Computed properties of BiVC2 (R3m)

The starting structure is that of SiC (F-43m), with Si replaced by equal parts of Bi and V in one ordered arrangement.

VASP relaxed the cell in PBE+D3(BJ), with PBE PAW potentials (C, V_sv, Bi_d), a 520 eV cutoff, Gaussian smearing of 0.02 eV. That geometry also served for the hybrid PBE0 (VASP). A copy was also relaxed with the machine-learned potential PET-OMat-S+D3(BJ).

Computing times, on virtual CPUs of a shared server
Method | k-points | One run
PBE+D3(BJ) (VASP) | 10×10×10 | 86 s on 1 CPU
r2SCAN+rVV10 (VASP) | 10×10×10 | 4.1 min on 2 CPUs
PBE0 (VASP) | 6×6×6 | 5.1 min on 16 CPUs
PET-OMat-S+D3(BJ) | n/a | under 1 s on 1 CPU
One run is the wall time to compute the 4-atom cell from scratch, at fixed geometry with those k-points, plus any analysis of its bands, orbitals and charges, which differs between methods.

A machine-learned potential finds that this structure, once disturbed, distorts and gains at least 15 meV per atom. Spin-orbit coupling is left out of the properties listed below, though the crystal holds Bi. The formation energy's elemental references include diamond-cubic C.

The crystal is trigonal (R3m). Its primitive cell in POSCAR format:
BiVC2
1.0
3.3504 0 0
-1.6752 -2.9016 0
0 1.9344 -6.7791
C V Bi
2 1 1
Direct
0.0261 0.0522 0.0783
0.4709 0.9419 0.4128
0.1198 0.2397 0.3595
0.6332 0.2663 0.8995

V has 4 C at 1.91 to 1.97 Å; Bi has 3 C at 2.28 Å.

Property | Method and value
Band gap (eV) | PBE+D3(BJ) gives 0.20, PBE0 gives 1.02
Formation energy (eV/atom) | PBE+D3(BJ) gives 0.920, PET-OMat-S+D3(BJ) gives 0.960
Volume per atom (Å³) | PBE+D3(BJ) gives 16.48, PET-OMat-S+D3(BJ) gives 16.21
Highest TO phonon at Γ (cm⁻¹) | PBE+D3(BJ) gives 712, PET-OMat-S+D3(BJ) gives 748

At 0 K, PBE+D3(BJ) finds it unstable against strain. In PBE+D3(BJ) it is unstable against its elements.